Relaxed structures: ZnP2O6

In ZnP2O6, every Zn atom was replaced by Mg, Co or Cd. Each began in the structure of ZnP2O6, and the atoms and the lattice relaxed within its symmetry.

ZnP2O6 (C2/c), relaxed in PBE (Quantum ESPRESSO):
{"group": "C2/c", "cell": {"a": 9.992, "b": 9.144, "c": 5.027, "beta": 109.49}, "sites": [["O", "8f", 0.1258, 0.0735, 0.1486], ["O", "8f", 0.1483, 0.2625, 0.6881], ["O", "8f", 0.1492, 0.4918, 0.9642], ["P", "8f", 0.2137, 0.4113, 0.7467], ["Zn", "4e", 0, 0.1273, 0.75]]}

MgP2O6 (C2/c), relaxed in PBE (Quantum ESPRESSO):
{"group": "C2/c", "cell": {"a": 9.815, "b": 8.992, "c": 5.054, "beta": 107.94}, "sites": [["Mg", "4e", 0, 0.113, 0.75], ["O", "8f", 0.1255, 0.0706, 0.1567], ["O", "8f", 0.1471, 0.498, 0.9577], ["O", "8f", 0.1483, 0.2592, 0.7011], ["P", "8f", 0.2128, 0.411, 0.7436]]}

CoP2O6 (C2/c), spin-polarized, relaxed in PBE (Quantum ESPRESSO) (doubtful):
{"group": "C2/c", "cell": {"a": 9.891, "b": 8.992, "c": 5.048, "beta": 108.78}, "sites": [["Co", "4e", 0, 0.1123, 0.75], ["O", "8f", 0.1262, 0.0724, 0.1548], ["O", "8f", 0.1469, 0.4948, 0.9602], ["O", "8f", 0.1483, 0.2582, 0.6941], ["P", "8f", 0.2117, 0.4105, 0.7444]]}

CdP2O6 (C2/c), relaxed in PBE (Quantum ESPRESSO):
{"group": "C2/c", "cell": {"a": 10.439, "b": 9.7, "c": 5.039, "beta": 106.54}, "sites": [["Cd", "4e", 0, 0.1339, 0.75], ["O", "8f", 0.1317, 0.0694, 0.1751], ["O", "8f", 0.1557, 0.493, 0.9609], ["O", "8f", 0.1571, 0.2754, 0.6901], ["P", "8f", 0.2171, 0.4162, 0.7377]]}

CdP2O6 (C2/c), held on the lattice of ZnP2O6, relaxed in PBE (Quantum ESPRESSO):
{"group": "C2/c", "cell": {"a": 9.992, "b": 9.144, "c": 5.027, "beta": 109.49}, "sites": [["Cd", "4e", 0, 0.1308, 0.75], ["O", "8f", 0.1339, 0.0682, 0.1884], ["O", "8f", 0.1409, 0.4811, 0.9351], ["O", "8f", 0.1488, 0.2652, 0.6374], ["P", "8f", 0.2074, 0.4151, 0.7067]]}
